Relaxed structures: WMoSe3Te

In WMoSe3Te, one Se atom in 24 (site 1 of 3) was replaced by P, As or Sb. All runs used one cell of 48 atoms, in which the atoms and the lattice relaxed.

WMoSe3Te (P-3m1), relaxed in vdW-DF2 (VASP):
{"group": "P-3m1", "cell": {"a": 3.513, "c": 27.995}, "sites": [["Mo", "2d", "1/3", "2/3", 0.8792], ["Se", "2d", "1/3", "2/3", 0.061], ["Se", "2d", "1/3", "2/3", 0.1807], ["Se", "2d", "1/3", "2/3", 0.6973], ["Te", "2d", "1/3", "2/3", 0.5694], ["W", "2d", "1/3", "2/3", 0.3622]]}

P substituting for Se (site 1 of 3) in WMoSe3Te (P-3m1), 1 in 24, relaxed in r2SCAN+D3(BJ) (our DFT code):
{"group": "P3m1", "cell": {"a": 6.721, "c": 26.415}, "sites": [["Mo", "1a", 0, 0, 0.88], ["Mo", "1b", "1/3", "2/3", 0.1237], ["Mo", "3d", 0, 0.5, 0.88], ["Mo", "3d", 0.3291, 0.1646, 0.1233], ["P", "1a", 0, 0, 0.1785], ["Se", "1a", 0, 0, 0.0601], ["Se", "1a", 0, 0, 0.6982], ["Se", "1b", "1/3", "2/3", 0.2993], ["Se", "1b", "1/3", "2/3", 0.8181], ["Se", "1b", "1/3", "2/3", 0.9419], ["Se", "3d", 0.0024, 0.5012, 0.0617], ["Se", "3d", 0.3316, 0.1658, 0.2991], ["Se", "3d", 0.3332, 0.1666, 0.8181], ["Se", "3d", 0.3335, 0.1668, 0.9419], ["Se", "3d", 0.5, 0, 0.6983], ["Se", "3d", 0.5005, 0.001, 0.1848], ["Te", "1a", 0, 0, 0.5654], ["Te", "1b", "1/3", "2/3", 0.4317], ["Te", "3d", 0, 0.5, 0.5654], ["Te", "3d", 0.3337, 0.1668, 0.432], ["W", "1a", 0, 0, 0.361], ["W", "1b", "1/3", "2/3", 0.6366], ["W", "3d", 0.3333, 0.1667, 0.6366], ["W", "3d", 0.5003, 0.0007, 0.3606]]}

P substituting for Se (site 1 of 3) in WMoSe3Te (P-3m1), 1 in 24, relaxed in rVV10 (our DFT code):
{"group": "P3m1", "cell": {"a": 6.835, "c": 26.68}, "sites": [["Mo", "1a", 0, 0, 0.88], ["Mo", "1b", "1/3", "2/3", 0.1232], ["Mo", "3d", 0, 0.5, 0.88], ["Mo", "3d", 0.3287, 0.1643, 0.1229], ["P", "1a", 0, 0, 0.178], ["Se", "1a", 0, 0, 0.059], ["Se", "1a", 0, 0, 0.6993], ["Se", "1b", "1/3", "2/3", 0.2989], ["Se", "1b", "1/3", "2/3", 0.8176], ["Se", "1b", "1/3", "2/3", 0.9424], ["Se", "3d", 0.0023, 0.5011, 0.0607], ["Se", "3d", 0.3315, 0.1658, 0.2986], ["Se", "3d", 0.3332, 0.1666, 0.8176], ["Se", "3d", 0.3335, 0.1668, 0.9424], ["Se", "3d", 0.5, 0, 0.6993], ["Se", "3d", 0.5005, 0.001, 0.1848], ["Te", "1a", 0, 0, 0.5653], ["Te", "1b", "1/3", "2/3", 0.4323], ["Te", "3d", 0, 0.5, 0.5653], ["Te", "3d", 0.3337, 0.1668, 0.4326], ["W", "1a", 0, 0, 0.3611], ["W", "1b", "1/3", "2/3", 0.637], ["W", "3d", 0.3333, 0.1667, 0.637], ["W", "3d", 0.5004, 0.0008, 0.3607]]}

P substituting for Se (site 1 of 3) in WMoSe3Te (P-3m1), 1 in 24, relaxed in vdW-DF2 (VASP):
{"group": "P3m1", "cell": {"a": 7.032, "c": 27.801}, "sites": [["Mo", "1a", 0, 0, 0.88], ["Mo", "1b", "1/3", "2/3", 0.1231], ["Mo", "3d", 0, 0.5, 0.8799], ["Mo", "3d", 0.3276, 0.1638, 0.1226], ["P", "1a", 0, 0, 0.1747], ["Se", "1a", 0, 0, 0.0605], ["Se", "1a", 0, 0, 0.6974], ["Se", "1b", "1/3", "2/3", 0.3009], ["Se", "1b", "1/3", "2/3", 0.8197], ["Se", "1b", "1/3", "2/3", 0.9402], ["Se", "3d", 0.0026, 0.5013, 0.0628], ["Se", "3d", 0.3322, 0.1661, 0.3008], ["Se", "3d", 0.3332, 0.1666, 0.8198], ["Se", "3d", 0.3335, 0.1668, 0.9402], ["Se", "3d", 0.5, 0, 0.6974], ["Se", "3d", 0.5005, 0.0011, 0.1826], ["Te", "1a", 0, 0, 0.5687], ["Te", "1b", "1/3", "2/3", 0.4294], ["Te", "3d", 0, 0.5, 0.5687], ["Te", "3d", 0.3336, 0.1668, 0.4295], ["W", "1a", 0, 0, 0.3608], ["W", "1b", "1/3", "2/3", 0.6376], ["W", "3d", 0.3333, 0.1667, 0.6376], ["W", "3d", 0.5002, 0.0004, 0.3606]]}

P substituting for Se (site 1 of 3) in WMoSe3Te (P-3m1), 1 in 24, relaxed in r2SCAN+rVV10 (our DFT code):
{"group": "P3m1", "cell": {"a": 6.729, "c": 26.554}, "sites": [["Mo", "1a", 0, 0, 0.88], ["Mo", "1b", "1/3", "2/3", 0.1238], ["Mo", "3d", 0, 0.5, 0.88], ["Mo", "3d", 0.3291, 0.1646, 0.1234], ["P", "1a", 0, 0, 0.1783], ["Se", "1a", 0, 0, 0.0604], ["Se", "1a", 0, 0, 0.6979], ["Se", "1b", "1/3", "2/3", 0.2996], ["Se", "1b", "1/3", "2/3", 0.8183], ["Se", "1b", "1/3", "2/3", 0.9416], ["Se", "3d", 0.0024, 0.5012, 0.062], ["Se", "3d", 0.3317, 0.1658, 0.2994], ["Se", "3d", 0.3332, 0.1666, 0.8184], ["Se", "3d", 0.3335, 0.1668, 0.9417], ["Se", "3d", 0.5, 0, 0.6979], ["Se", "3d", 0.5005, 0.001, 0.1846], ["Te", "1a", 0, 0, 0.5657], ["Te", "1b", "1/3", "2/3", 0.4314], ["Te", "3d", 0, 0.5, 0.5657], ["Te", "3d", 0.3337, 0.1668, 0.4317], ["W", "1a", 0, 0, 0.361], ["W", "1b", "1/3", "2/3", 0.6365], ["W", "3d", 0.3333, "1/6", 0.6365], ["W", "3d", 0.5003, 0.0006, 0.3607]]}

As substituting for Se (site 1 of 3) in WMoSe3Te (P-3m1), 1 in 24, relaxed in r2SCAN+D3(BJ) (our DFT code):
{"group": "P3m1", "cell": {"a": 6.727, "c": 26.418}, "sites": [["As", "1a", 0, 0, 0.1835], ["Mo", "1a", 0, 0, 0.8801], ["Mo", "1b", "1/3", "2/3", 0.1231], ["Mo", "3d", 0, 0.5, 0.88], ["Mo", "3d", 0.3331, 0.1665, 0.1226], ["Se", "1a", 0, 0, 0.061], ["Se", "1a", 0, 0, 0.6982], ["Se", "1b", "1/3", "2/3", 0.2994], ["Se", "1b", "1/3", "2/3", 0.8182], ["Se", "1b", "1/3", "2/3", 0.9419], ["Se", "3d", 0.0025, 0.5012, 0.0609], ["Se", "3d", 0.3318, 0.1659, 0.2993], ["Se", "3d", 0.3333, 0.1666, 0.8182], ["Se", "3d", 0.3334, 0.1667, 0.9419], ["Se", "3d", 0.5, 0, 0.6982], ["Se", "3d", 0.5004, 0.0008, 0.184], ["Te", "1a", 0, 0, 0.5655], ["Te", "1b", "1/3", "2/3", 0.4318], ["Te", "3d", 0, 0.5, 0.5655], ["Te", "3d", 0.3336, 0.1668, 0.432], ["W", "1a", 0, 0, 0.361], ["W", "1b", "1/3", "2/3", 0.6366], ["W", "3d", 0.3333, 0.1667, 0.6366], ["W", "3d", 0.5003, 0.0005, 0.3607]]}

As substituting for Se (site 1 of 3) in WMoSe3Te (P-3m1), 1 in 24, relaxed in rVV10 (our DFT code):
{"group": "P3m1", "cell": {"a": 6.843, "c": 26.688}, "sites": [["As", "1a", 0, 0, 0.1835], ["Mo", "1a", 0, 0, 0.88], ["Mo", "1b", "1/3", "2/3", 0.1226], ["Mo", "3d", 0, 0.5, 0.8799], ["Mo", "3d", 0.3332, 0.1666, 0.1221], ["Se", "1a", 0, 0, 0.0599], ["Se", "1a", 0, 0, 0.6992], ["Se", "1b", "1/3", "2/3", 0.2991], ["Se", "1b", "1/3", "2/3", 0.8176], ["Se", "1b", "1/3", "2/3", 0.9423], ["Se", "3d", 0.0025, 0.5012, 0.0599], ["Se", "3d", 0.3318, 0.1659, 0.2989], ["Se", "3d", 0.3333, 0.1666, 0.8176], ["Se", "3d", 0.3334, 0.1667, 0.9423], ["Se", "3d", 0.5, 0, 0.6992], ["Se", "3d", 0.5004, 0.0007, 0.184], ["Te", "1a", 0, 0, 0.5654], ["Te", "1b", "1/3", "2/3", 0.4325], ["Te", "3d", 0, 0.5, 0.5654], ["Te", "3d", 0.3336, 0.1668, 0.4328], ["W", "1a", 0, 0, 0.3612], ["W", "1b", "1/3", "2/3", 0.637], ["W", "3d", 0.3333, 0.1667, 0.637], ["W", "3d", 0.5003, 0.0006, 0.3609]]}

As substituting for Se (site 1 of 3) in WMoSe3Te (P-3m1), 1 in 24, relaxed in vdW-DF2 (VASP):
{"group": "P3m1", "cell": {"a": 7.041, "c": 27.797}, "sites": [["As", "1a", 0, 0, 0.1806], ["Mo", "1a", 0, 0, 0.88], ["Mo", "1b", "1/3", "2/3", 0.1223], ["Mo", "3d", 0, 0.5, 0.8799], ["Mo", "3d", 0.3329, 0.1664, 0.1217], ["Se", "1a", 0, 0, 0.0616], ["Se", "1a", 0, 0, 0.6974], ["Se", "1b", "1/3", "2/3", 0.3011], ["Se", "1b", "1/3", "2/3", 0.8198], ["Se", "1b", "1/3", "2/3", 0.9401], ["Se", "3d", 0.0029, 0.5014, 0.0618], ["Se", "3d", 0.3324, 0.1662, 0.301], ["Se", "3d", 0.3333, 0.1666, 0.8198], ["Se", "3d", 0.3334, 0.1667, 0.9401], ["Se", "3d", 0.5, 0, 0.6974], ["Se", "3d", 0.5003, 0.0007, 0.1816], ["Te", "1a", 0, 0, 0.5688], ["Te", "1b", "1/3", "2/3", 0.4295], ["Te", "3d", 0, 0.5, 0.5688], ["Te", "3d", 0.3335, 0.1668, 0.4296], ["W", "1a", 0, 0, 0.3609], ["W", "1b", "1/3", "2/3", 0.6376], ["W", "3d", 0.3333, "1/6", 0.6376], ["W", "3d", 0.5002, 0.0003, 0.3607]]}

As substituting for Se (site 1 of 3) in WMoSe3Te (P-3m1), 1 in 24, relaxed in r2SCAN+rVV10 (our DFT code):
{"group": "P3m1", "cell": {"a": 6.735, "c": 26.555}, "sites": [["As", "1a", 0, 0, 0.1833], ["Mo", "1a", 0, 0, 0.88], ["Mo", "1b", "1/3", "2/3", 0.1232], ["Mo", "3d", 0, 0.5, 0.88], ["Mo", "3d", 0.333, 0.1665, 0.1227], ["Se", "1a", 0, 0, 0.0613], ["Se", "1a", 0, 0, 0.6978], ["Se", "1b", "1/3", "2/3", 0.2997], ["Se", "1b", "1/3", "2/3", 0.8184], ["Se", "1b", "1/3", "2/3", 0.9416], ["Se", "3d", 0.0025, 0.5013, 0.0613], ["Se", "3d", 0.3319, 0.166, 0.2996], ["Se", "3d", 0.3333, 0.1666, 0.8184], ["Se", "3d", 0.3334, 0.1667, 0.9416], ["Se", "3d", 0.5, 0, 0.6978], ["Se", "3d", 0.5004, 0.0008, 0.1839], ["Te", "1a", 0, 0, 0.5657], ["Te", "1b", "1/3", "2/3", 0.4315], ["Te", "3d", 0, 0.5, 0.5657], ["Te", "3d", 0.3336, 0.1668, 0.4317], ["W", "1a", 0, 0, 0.361], ["W", "1b", "1/3", "2/3", 0.6365], ["W", "3d", 0.3333, "1/6", 0.6365], ["W", "3d", 0.5003, 0.0005, 0.3607]]}

Sb substituting for Se (site 1 of 3) in WMoSe3Te (P-3m1), 1 in 24, relaxed in r2SCAN+D3(BJ) (our DFT code):
{"group": "P3m1", "cell": {"a": 6.738, "c": 26.508}, "sites": [["Mo", "1a", 0, 0, 0.8796], ["Mo", "1b", "1/3", "2/3", 0.1211], ["Mo", "3d", 0.3389, 0.1694, 0.1202], ["Mo", "3d", 0.5, 0, 0.8796], ["Sb", "1a", 0, 0, 0.1904], ["Se", "1a", 0, 0, 0.0608], ["Se", "1a", 0, 0, 0.6982], ["Se", "1b", "1/3", "2/3", 0.301], ["Se", "1b", "1/3", "2/3", 0.818], ["Se", "1b", "1/3", "2/3", 0.9411], ["Se", "3d", 0, 0.5, 0.6982], ["Se", "3d", 0.0035, 0.5018, 0.0588], ["Se", "3d", 0.3324, 0.1662, 0.3011], ["Se", "3d", 0.3333, 0.1666, 0.818], ["Se", "3d", 0.3333, 0.1667, 0.9412], ["Se", "3d", 0.5002, 0.0003, 0.1819], ["Te", "1a", 0, 0, 0.5662], ["Te", "1b", "1/3", "2/3", 0.433], ["Te", "3d", 0, 0.5, 0.5661], ["Te", "3d", 0.3334, 0.1667, 0.4331], ["W", "1a", 0, 0, 0.3624], ["W", "1b", "1/3", "2/3", 0.6369], ["W", "3d", 0.3333, "1/6", 0.6369], ["W", "3d", 0.5001, 0.0002, 0.3622]]}

Sb substituting for Se (site 1 of 3) in WMoSe3Te (P-3m1), 1 in 24, relaxed in rVV10 (our DFT code):
{"group": "P3m1", "cell": {"a": 6.854, "c": 26.794}, "sites": [["Mo", "1a", 0, 0, 0.8794], ["Mo", "1b", "1/3", "2/3", 0.1204], ["Mo", "3d", 0.3388, 0.1694, 0.1195], ["Mo", "3d", 0.5, 0, 0.8793], ["Sb", "1a", 0, 0, 0.1904], ["Se", "1a", 0, 0, 0.0596], ["Se", "1a", 0, 0, 0.6993], ["Se", "1b", "1/3", "2/3", 0.3008], ["Se", "1b", "1/3", "2/3", 0.8173], ["Se", "1b", "1/3", "2/3", 0.9413], ["Se", "3d", 0, 0.5, 0.6993], ["Se", "3d", 0.0034, 0.5017, 0.0576], ["Se", "3d", 0.3327, 0.1663, 0.3009], ["Se", "3d", 0.3333, 0.1666, 0.8173], ["Se", "3d", 0.3334, 0.1667, 0.9414], ["Se", "3d", 0.5001, 0.0003, 0.1817], ["Te", "1a", 0, 0, 0.5662], ["Te", "1b", "1/3", "2/3", 0.4339], ["Te", "3d", 0, 0.5, 0.5662], ["Te", "3d", 0.3334, 0.1667, 0.434], ["W", "1a", 0, 0, 0.3628], ["W", "1b", "1/3", "2/3", 0.6374], ["W", "3d", 0.3333, 0.1667, 0.6374], ["W", "3d", 0.5, 0, 0.3626]]}

Sb substituting for Se (site 1 of 3) in WMoSe3Te (P-3m1), 1 in 24, relaxed in vdW-DF2 (VASP):
{"group": "P3m1", "cell": {"a": 7.055, "c": 27.919}, "sites": [["Mo", "1a", 0, 0, 0.8794], ["Mo", "1b", "1/3", "2/3", 0.1198], ["Mo", "3d", 0, 0.5, 0.8794], ["Mo", "3d", 0.3389, 0.1695, 0.1188], ["Sb", "1a", 0, 0, 0.1873], ["Se", "1a", 0, 0, 0.0615], ["Se", "1a", 0, 0, 0.6976], ["Se", "1b", "1/3", "2/3", 0.303], ["Se", "1b", "1/3", "2/3", 0.8195], ["Se", "1b", "1/3", "2/3", 0.9391], ["Se", "3d", 0, 0.5, 0.6976], ["Se", "3d", 0.0038, 0.5019, 0.0593], ["Se", "3d", 0.3331, 0.1666, 0.3032], ["Se", "3d", 0.3333, 0.1666, 0.8195], ["Se", "3d", 0.3333, 0.1667, 0.9392], ["Se", "3d", 0.5001, 0.0002, 0.1789], ["Te", "1a", 0, 0, 0.5697], ["Te", "1b", "1/3", "2/3", 0.431], ["Te", "3d", 0, 0.5, 0.5697], ["Te", "3d", 0.3334, 0.1667, 0.431], ["W", "1a", 0, 0, 0.3626], ["W", "1b", "1/3", "2/3", 0.638], ["W", "3d", 0, 0.5, 0.3625], ["W", "3d", 0.3333, 0.1667, 0.638]]}

Sb substituting for Se (site 1 of 3) in WMoSe3Te (P-3m1), 1 in 24, relaxed in r2SCAN+rVV10 (our DFT code):
{"group": "P3m1", "cell": {"a": 6.747, "c": 26.649}, "sites": [["Mo", "1a", 0, 0, 0.8796], ["Mo", "1b", "1/3", "2/3", 0.1211], ["Mo", "3d", 0, 0.5, 0.8796], ["Mo", "3d", 0.3388, 0.1694, 0.1202], ["Sb", "1a", 0, 0, 0.1901], ["Se", "1a", 0, 0, 0.061], ["Se", "1a", 0, 0, 0.6979], ["Se", "1b", "1/3", "2/3", 0.3013], ["Se", "1b", "1/3", "2/3", 0.8182], ["Se", "1b", "1/3", "2/3", 0.9408], ["Se", "3d", 0, 0.5, 0.6979], ["Se", "3d", 0.0035, 0.5017, 0.059], ["Se", "3d", 0.3325, 0.1663, 0.3014], ["Se", "3d", 0.3333, 0.1666, 0.8183], ["Se", "3d", 0.3333, 0.1667, 0.9409], ["Se", "3d", 0.5002, 0.0003, 0.1816], ["Te", "1a", 0, 0, 0.5665], ["Te", "1b", "1/3", "2/3", 0.4327], ["Te", "3d", 0, 0.5, 0.5664], ["Te", "3d", 0.3334, 0.1667, 0.4328], ["W", "1a", 0, 0, 0.3624], ["W", "1b", "1/3", "2/3", 0.6368], ["W", "3d", 0.3333, "1/6", 0.6368], ["W", "3d", 0.5001, 0.0001, 0.3623]]}
